Relaxed structures: InAlN2

In InAlN2, one N atom in 16 (site 3 of 8) was replaced by C, Si or P. All runs used one cell of 32 atoms, in which the atoms and the lattice relaxed.

C substituting for N (site 3 of 8) in InAlN2 (Pm), 1 in 16, spin-polarized, relaxed in r2SCAN (VASP):
32
Lattice="0 -6.6414 0 7.9875 0 0.0409 -0.5728 3.3207 7.8033" pbc="T T T"
N 5.257 -4.981 0.033
In 3.272 -1.66 0.549
In 3.194 -4.981 0.562
N 7.621 -3.347 1.003
N 7.621 0.026 1.003
Al 6.608 -4.981 1.332
Al 6.651 -1.66 1.301
N 3.006 -3.316 1.833
N 3.006 -0.005 1.833
In 1.055 -3.324 2.632
In 1.055 0.004 2.632
N 5.912 -4.981 3.122
N 5.913 -1.66 3.075
In 4.542 -3.314 3.305
In 4.542 -0.006 3.305
N 0.833 -1.66 3.915
N 0.858 1.66 3.97
Al 7.071 -1.66 4.594
Al 7.086 1.66 4.646
N 3.229 -3.304 5.102
N 3.229 -0.017 5.102
Al 2.153 -1.66 5.241
Al 2.255 1.66 5.231
N 6.823 -3.298 5.584
N 6.823 -0.023 5.584
In 4.894 -3.307 6.529
In 4.894 -0.014 6.529
N 1.083 -1.66 6.851
C 1.042 1.66 6.898
Al 0.027 -3.27 7.066
Al 0.027 -0.051 7.066
N 4.744 1.66 7.805

C substituting for N (site 3 of 8) in InAlN2 (Pm), 1 in 16, spin-polarized, relaxed in PBEsol (VASP):
32
Lattice="0 -6.6342 0 7.9693 0 0.0481 -0.5644 3.3171 7.8087" pbc="T T T"
N 5.242 -4.976 0.032
In 3.241 -1.659 0.546
In 3.187 -4.976 0.568
N 7.606 -3.341 1.014
N 7.606 0.024 1.014
Al 6.594 -4.976 1.341
Al 6.635 -1.659 1.311
N 3.004 -3.315 1.843
N 3.004 -0.002 1.843
In 1.051 -3.318 2.628
In 1.051 0.001 2.628
N 5.896 -4.976 3.133
N 5.896 -1.659 3.087
In 4.534 -3.311 3.314
In 4.534 -0.006 3.314
N 0.838 -1.659 3.915
N 0.861 1.659 3.952
Al 7.054 -1.659 4.611
Al 7.074 1.659 4.663
N 3.235 -3.301 5.103
N 3.235 -0.016 5.103
Al 2.164 -1.659 5.245
Al 2.247 1.659 5.236
N 6.809 -3.295 5.602
N 6.809 -0.022 5.602
In 4.882 -3.307 6.537
In 4.882 -0.01 6.537
N 1.097 -1.659 6.858
C 1.07 1.659 6.898
Al 0.044 -3.277 7.073
Al 0.044 -0.041 7.073
N 4.727 1.659 7.82

Si substituting for N (site 3 of 8) in InAlN2 (Pm), 1 in 16, spin-polarized, relaxed in r2SCAN (VASP):
32
Lattice="0 -6.7305 0 8.0756 0 0.0514 -0.5693 3.3652 7.9118" pbc="T T T"
N 5.28 -5.048 0.044
In 3.19 -5.048 0.59
In 3.53 -1.683 0.812
N 7.656 -3.441 1.056
N 7.656 0.076 1.056
Al 6.768 -1.683 1.304
Al 6.623 -5.048 1.402
N 3.095 -3.424 1.951
N 3.095 0.059 1.951
In 1.08 -3.363 2.631
In 1.08 -0.002 2.631
N 5.998 -1.683 3.072
N 6.006 -5.048 3.214
In 4.663 -3.366 3.391
In 4.663 0.001 3.391
N 0.828 -1.683 3.938
N 0.873 1.683 3.962
Al 7.131 -1.683 4.613
Al 7.196 1.683 4.737
N 3.287 -3.321 5.126
N 3.287 -0.045 5.126
Al 2.403 1.683 5.059
Al 2.153 -1.683 5.282
N 6.835 -3.302 5.646
N 6.835 -0.063 5.646
In 4.885 -3.347 6.63
In 4.885 -0.018 6.63
N 1.077 -1.683 6.931
Si 1.179 1.683 7.088
Al -0.135 -3.15 7.172
Al -0.135 -0.215 7.172
N 4.911 1.683 7.89

Si substituting for N (site 3 of 8) in InAlN2 (Pm), 1 in 16, spin-polarized, relaxed in PBEsol (VASP):
32
Lattice="0 -6.6986 0 8.0688 0 0.0544 -0.566 3.3493 7.935" pbc="T T T"
N 5.276 -5.024 0.041
In 3.194 -5.024 0.599
In 3.52 -1.675 0.831
N 7.651 -3.422 1.068
N 7.651 0.072 1.068
Al 6.76 -1.675 1.314
Al 6.611 -5.024 1.416
N 3.095 -3.414 1.969
N 3.095 0.065 1.969
In 1.08 -3.343 2.629
In 1.08 -0.006 2.629
N 5.994 -1.675 3.085
N 5.999 -5.024 3.232
In 4.659 -3.349 3.405
In 4.659 0 3.405
N 0.87 -5.024 3.943
N 0.83 -1.675 3.949
Al 7.124 -1.675 4.633
Al 7.196 1.675 4.756
Al 2.4 1.675 5.048
N 3.297 -3.299 5.134
N 3.297 -0.05 5.134
Al 2.165 -1.675 5.292
N 6.827 -3.29 5.676
N 6.827 -0.059 5.676
In 4.87 -3.336 6.647
In 4.87 -0.013 6.647
N 1.095 -1.675 6.96
Si 1.222 1.675 7.083
Al -0.152 -3.14 7.205
Al -0.152 -0.21 7.205
N 4.902 1.675 7.918

P substituting for N (site 3 of 8) in InAlN2 (Pm), 1 in 16, relaxed in r2SCAN (VASP):
32
Lattice="0 -6.7088 0 8.0193 0 0.0526 -0.5643 3.3544 7.9321" pbc="T T T"
In 3.183 -5.032 0.598
In 3.45 -1.677 0.829
N 7.611 -3.414 1.038
N 7.611 0.059 1.038
Al 6.697 -1.677 1.313
Al 6.588 -5.032 1.389
N 3.066 -3.413 1.952
N 3.066 0.058 1.952
In 1.061 -3.351 2.637
In 1.061 -0.004 2.637
N 5.955 -1.677 3.099
N 5.96 -5.032 3.204
In 4.611 -3.359 3.407
In 4.611 0.005 3.407
N 0.858 -5.032 3.934
N 0.834 -1.677 3.956
Al 7.092 -1.677 4.642
Al 7.146 1.677 4.724
Al 2.32 1.677 5.111
N 3.261 -3.32 5.151
N 3.261 -0.034 5.151
Al 2.155 -1.677 5.301
N 6.82 -3.31 5.675
N 6.82 -0.044 5.675
In 4.864 -3.343 6.646
In 4.864 -0.012 6.646
N 1.082 -1.677 6.956
P 1.183 1.677 7.074
Al -0.087 -3.166 7.197
Al -0.087 -0.188 7.197
N 4.83 1.677 7.922
N 4.691 -1.677 7.964

P substituting for N (site 3 of 8) in InAlN2 (Pm), 1 in 16, relaxed in PBEsol (VASP):
32
Lattice="0 -6.708 0 8.0063 0 0.0552 -0.5607 3.354 7.9254" pbc="T T T"
In 3.178 -5.031 0.598
In 3.445 -1.677 0.827
N 7.599 -3.413 1.049
N 7.599 0.059 1.049
Al 6.689 -1.677 1.316
Al 6.575 -5.031 1.399
N 3.062 -3.413 1.948
N 3.062 0.059 1.948
In 1.06 -3.35 2.633
In 1.06 -0.004 2.633
N 5.936 -1.677 3.098
N 5.943 -5.031 3.213
In 4.603 -3.359 3.403
In 4.603 0.005 3.403
N 0.86 -5.031 3.924
N 0.835 -1.677 3.946
Al 7.077 -1.677 4.643
Al 7.136 1.677 4.734
N 3.265 -3.318 5.145
N 3.265 -0.036 5.145
Al 2.331 1.677 5.098
Al 2.16 -1.677 5.296
N 6.807 -3.31 5.676
N 6.807 -0.044 5.676
In 4.855 -3.342 6.64
In 4.855 -0.012 6.64
N 1.091 -1.677 6.952
P 1.184 1.677 7.063
Al -0.087 -3.163 7.196
Al -0.087 -0.191 7.196
N 4.824 1.677 7.91
N 4.685 -1.677 7.955
